Pb3ZrTi2O9 (Pm)

The starting structure is that of PbTiO3 (P4mm), with 1/3 of the Ti replaced by Zr in one ordered arrangement.

Structure relaxed by PBEsol in a DFT program. Also run on that structure: the hybrid HSE06. Relaxed separately: the machine-learned potential MACE-MPA-0+D3(BJ).

Computing times, on virtual CPUs of a shared Intel Xeon (Granite Rapids) server
Method | k-points | One run
PBEsol | 4×6×3 | 4 min on 1 CPU
r2SCAN | 4×6×3 | 69 s on 2 CPUs
HSE06 | 3×3×2 | 3.8 min on 6 CPUs
MACE-MPA-0+D3(BJ) | n/a | 1 s on 1 CPU
One run is the wall time to compute the 15-atom cell from scratch, at fixed geometry with those k-points, plus any analysis of its bands, orbitals and charges, which differs between methods.

The HSE06 k-mesh misses a band edge, which was reached by a step of 0.17 eV along the PBEsol bands. Spin-orbit coupling is left out of the properties listed below, though the crystal holds Pb.

The crystal is monoclinic (Pm). Its primitive cell in fractional coordinates:
a, b, c = 5.797, 3.96, 8.937 Å; α, β, γ = 90°, 105.1°, 90°
O 0.5007 0 0.9955
O 0.3396 0.5 0.1564
O 0.8367 0.5 0.1663
O 0.8311 0 0.6739
O 0.6608 0.5 0.8336
O 0.1573 0.5 0.834
O 0.1417 0 0.3239
O 0.9871 0.5 0.5051
O 0.5213 0.5 0.512
Ti 0.5618 0.5 0.0268
Ti 0.8755 0.5 0.6917
Zr 0.2133 0.5 0.3546
Pb 0.0904 0 0.0198
Pb 0.4215 0 0.7127
Pb 0.7415 0 0.384

Property | Method and value
Band gap (eV) | PBEsol gives 2.03, HSE06 gives 3.31
Formation energy (eV/atom) | PBEsol gives −2.423, MACE-MPA-0+D3(BJ) gives −2.547
Volume per atom (Å³) | PBEsol gives 13.20, MACE-MPA-0+D3(BJ) gives 13.58
Bulk modulus (GPa) | PBEsol gives 92
Shear modulus (GPa) | PBEsol gives 36

In PBEsol the gap is indirect; the valence edge is mainly O p and Pb s; the conduction edge is mainly Ti d.

At 0 K, PBEsol finds no imaginary vibration at the zone centre, though MACE-MPA-0+D3(BJ) finds it unstable against strain.